Relaxed structures: RuCoAl2

Films of RuCoAl2 with (110) faces were cut to different thicknesses. Each has the bulk's composition, and bare surfaces. The in-plane lattice was held at the bulk's, and all atoms relaxed.

The (110) surface of RuCoAl2 (P4/mmm), 4.1 Å film, spin-polarized, relaxed in PBEsol (GPAW):
8
Lattice="5.8063 0 0 0 4.1275 0 0 0 15.0603" pbc="T T F"
Al 1.416 2.064 6.397
Al 4.391 2.064 6.397
Ru 0 0 6.485
Co 2.903 0 6.761
Co 2.903 2.064 8.299
Ru 0 2.064 8.575
Al 1.416 0 8.663
Al 4.391 0 8.663

The (110) surface of RuCoAl2 (P4/mmm), 6.2 Å film, spin-polarized, relaxed in PBEsol (GPAW):
12
Lattice="5.8063 0 0 0 4.1275 0 0 0 17.1206" pbc="T T F"
Ru 0 0 6.492
Al 1.498 2.064 6.475
Al 4.308 2.064 6.475
Co 2.903 0 6.608
Al 1.476 0 8.56
Al 4.33 0 8.56
Ru 0 2.064 8.56
Co 2.903 2.064 8.56
Co 2.903 0 10.513
Ru 0 0 10.628
Al 1.498 2.064 10.646
Al 4.308 2.064 10.646

The (110) surface of RuCoAl2 (P4/mmm), 8.2 Å film, relaxed in PBEsol (GPAW):
16
Lattice="5.8063 0 0 0 4.1275 0 0 0 19.1809" pbc="T T F"
Ru 0 0 6.506
Al 1.513 2.064 6.454
Al 4.294 2.064 6.454
Co 2.903 0 6.633
Ru 0 2.064 8.55
Al 1.492 0 8.576
Al 4.315 0 8.576
Co 2.903 2.064 8.573
Ru 0 0 10.631
Co 2.903 0 10.607
Al 1.492 2.064 10.605
Al 4.315 2.064 10.605
Co 2.903 2.064 12.548
Al 1.513 0 12.727
Al 4.294 0 12.727
Ru 0 2.064 12.675

The (110) surface of RuCoAl2 (P4/mmm), 10.3 Å film, relaxed in PBEsol (GPAW):
20
Lattice="5.8063 0 0 0 4.1275 0 0 0 21.2412" pbc="T T F"
Ru 0 0 6.497
Al 1.512 2.064 6.457
Al 4.295 2.064 6.457
Co 2.903 0 6.629
Ru 0 2.064 8.547
Al 1.493 0 8.567
Al 4.313 0 8.567
Co 2.903 2.064 8.586
Ru 0 0 10.621
Co 2.903 0 10.621
Al 1.492 2.064 10.621
Al 4.315 2.064 10.621
Al 1.493 0 12.675
Al 4.313 0 12.675
Ru 0 2.064 12.694
Co 2.903 2.064 12.656
Co 2.903 0 14.612
Ru 0 0 14.744
Al 1.512 2.064 14.785
Al 4.295 2.064 14.785
